Relaxed structures: Zr2Nb2WC5

One point defect at a time was put into Zr2Nb2WC5: C vacancy (site 2 of 5); Zr vacancy (site 1 of 2); W-on-Nb antisite (site 2 of 2). The perfect cell has 30 atoms. Its lattice was held, and the atoms relaxed.

A neutral C vacancy (site 2 of 5) in Zr2Nb2WC5 (Cm), 30-atom cell, relaxed in r2SCAN:
29
Lattice="4.8145 2.7796 0 0 5.5591 -0.0001 0 -1.8533 13.1001" pbc="T T T"
Zr 1.605 0.997 1.291
Zr 3.272 3.67 1.293
Zr 4.753 6.449 1.293
C 0 1.853 2.739
C 3.209 1.853 2.739
Nb 1.605 2.614 4.092
Nb 4.671 2.862 4.092
Nb 3.353 5.642 4.092
C 1.605 0.896 5.268
C 0.029 3.721 5.271
C 3.181 3.721 5.271
W 1.605 4.641 6.404
W 3.213 1.851 6.515
W 4.812 4.631 6.515
C 0.005 -0.003 7.695
C 1.605 2.784 7.696
C 3.205 5.556 7.695
Zr 1.605 0.923 9.137
Zr 0.004 3.707 9.138
Zr 3.206 3.707 9.138
C 0.004 1.855 10.485
C 3.206 1.855 10.485
C 1.605 4.629 10.486
Nb 1.605 2.777 11.811
Nb 4.813 2.781 11.774
Nb 3.211 5.56 11.774
C 1.605 0.92 13.071
C 4.81 0.929 13.072
C 3.215 3.709 13.072

A neutral C vacancy (site 2 of 5) in Zr2Nb2WC5 (Cm), 30-atom cell, relaxed in PBEsol:
29
Lattice="4.7796 2.7595 0 0.0003 5.5185 0 -0.0001 -1.8395 13.0113" pbc="T T T"
Zr 1.593 0.988 1.284
Zr 3.246 3.644 1.286
Zr 4.72 6.403 1.286
C 0.001 1.839 2.716
C 3.186 1.839 2.716
Nb 1.593 2.607 4.053
Nb 4.648 2.836 4.055
Nb 3.319 5.595 4.055
C 1.593 0.894 5.233
C 0.024 3.692 5.235
C 3.163 3.692 5.235
W 1.593 4.604 6.378
W 3.189 1.838 6.467
W 4.778 4.598 6.467
C 0.008 -0.005 7.646
C 1.593 2.769 7.648
C 3.178 5.514 7.646
Zr 1.593 0.918 9.076
Zr 0.002 3.679 9.077
Zr 3.185 3.68 9.077
C 0.004 1.842 10.419
C 3.183 1.842 10.419
C 1.593 4.595 10.421
Nb 1.593 2.757 11.73
Nb 4.778 2.76 11.694
Nb 3.188 5.52 11.694
C 1.593 0.913 12.981
C 4.774 0.923 12.983
C 3.192 3.682 12.983

A neutral Zr vacancy (site 1 of 2) in Zr2Nb2WC5 (Cm), 30-atom cell, relaxed in r2SCAN:
29
Lattice="4.8145 2.7796 0 0 5.5591 -0.0001 0 -1.8533 13.1001" pbc="T T T"
Zr 1.603 0.924 1.333
Zr 3.211 3.704 1.333
C 0 1.792 2.795
C 3.156 1.883 2.796
C 1.658 4.663 2.796
Nb 0 -0.076 3.946
Nb 1.54 2.815 3.948
Nb 3.275 5.595 3.948
C 0 3.706 5.235
C 1.605 0.926 5.34
C 3.21 3.706 5.34
W 3.314 1.801 6.501
W 0 1.966 6.5
W 1.5 4.581 6.501
C 0 0.001 7.713
C 1.599 2.782 7.709
C 3.215 5.561 7.709
Zr 1.61 0.925 9.113
Zr 3.205 3.704 9.113
Zr 0 3.713 9.181
C 0 1.855 10.5
C 3.208 1.854 10.491
C 1.606 4.634 10.491
Nb 0 0.036 11.827
Nb 1.575 2.756 11.828
Nb 3.239 5.536 11.828
C 0 -1.799 13.006
C 1.651 0.899 12.999
C 3.163 3.678 12.999

A neutral Zr vacancy (site 1 of 2) in Zr2Nb2WC5 (Cm), 30-atom cell, relaxed in PBEsol:
29
Lattice="4.7796 2.7595 0 0.0003 5.5185 0 -0.0001 -1.8395 13.0113" pbc="T T T"
Zr 1.593 0.919 1.323
Zr 3.187 3.679 1.323
C 0 1.792 2.766
C 3.145 1.864 2.767
C 1.635 4.624 2.767
Nb 0 -0.066 3.925
Nb 1.535 2.794 3.926
Nb 3.245 5.554 3.926
C 0 3.68 5.214
C 1.594 0.92 5.293
C 3.186 3.679 5.293
W 3.258 1.799 6.462
W 0 1.92 6.458
W 1.522 4.558 6.462
C 0 0.01 7.656
C 1.596 2.755 7.657
C 3.184 5.514 7.656
Zr 1.598 0.917 9.057
Zr 0 3.684 9.093
Zr 3.182 3.677 9.057
C 0 1.84 10.433
C 3.185 1.84 10.428
C 1.595 4.599 10.428
Nb 0 0.034 11.74
Nb 1.564 2.74 11.741
Nb 3.215 5.499 11.741
C 0 -1.799 12.925
C 1.629 0.899 12.922
C 3.15 3.658 12.922

A neutral W-on-Nb antisite (site 2 of 2) in Zr2Nb2WC5 (Cm), 30-atom cell, relaxed in r2SCAN:
30
Lattice="4.8145 2.7796 0 0 5.5591 -0.0001 0 -1.8533 13.1001" pbc="T T T"
Zr 1.6 0.924 1.315
Zr 0.004 3.704 1.315
Zr 3.21 3.71 1.315
C 0 1.853 2.741
C 3.21 1.852 2.728
C 1.605 4.632 2.741
Nb 0.002 0 4.045
Nb 1.603 2.779 4.045
Nb 3.21 5.56 4.043
C 1.605 0.927 5.311
C 0 3.706 5.311
C 3.21 3.705 5.313
W 0.002 1.854 6.473
W 3.21 1.85 6.473
W 1.603 4.633 6.473
C 1.606 2.78 7.711
C 4.813 2.78 7.711
C 3.21 5.56 7.722
Zr 1.601 0.929 9.133
Zr 0.004 3.708 9.133
Zr 3.21 3.702 9.133
C 3.21 1.836 10.507
C 1.618 4.639 10.507
C 4.801 4.639 10.507
Nb 0.001 0 11.778
Nb 1.604 2.78 11.778
W 3.21 5.56 11.781
C 1.619 0.918 13.036
C 3.21 3.723 13.036
C 4.8 6.478 13.036

A neutral W-on-Nb antisite (site 2 of 2) in Zr2Nb2WC5 (Cm), 30-atom cell, relaxed in PBEsol:
30
Lattice="4.7796 2.7595 0 0.0003 5.5185 0 -0.0001 -1.8395 13.0113" pbc="T T T"
Zr 1.589 0.917 1.308
Zr 0.005 3.676 1.308
Zr 3.186 3.683 1.308
C 0 1.839 2.72
C 3.186 1.839 2.709
C 1.594 4.599 2.72
Nb 0 0 4.007
Nb 1.593 2.759 4.007
Nb 3.187 5.52 4.005
C 1.593 0.92 5.272
C 0 3.679 5.272
C 3.186 3.678 5.273
W 3.187 1.836 6.441
W 1.594 4.599 6.439
W 4.779 4.599 6.439
C 1.594 2.76 7.66
C 4.779 2.76 7.66
C 3.187 5.52 7.671
Zr 1.589 0.923 9.07
Zr 0.005 3.682 9.07
Zr 3.186 3.675 9.07
C 3.186 1.822 10.44
C 1.608 4.606 10.44
C 4.765 4.606 10.44
Nb 0 0.001 11.699
Nb 1.593 2.76 11.699
W 3.187 5.519 11.701
C 1.608 0.912 12.945
C 3.186 3.698 12.945
C 4.764 6.431 12.945
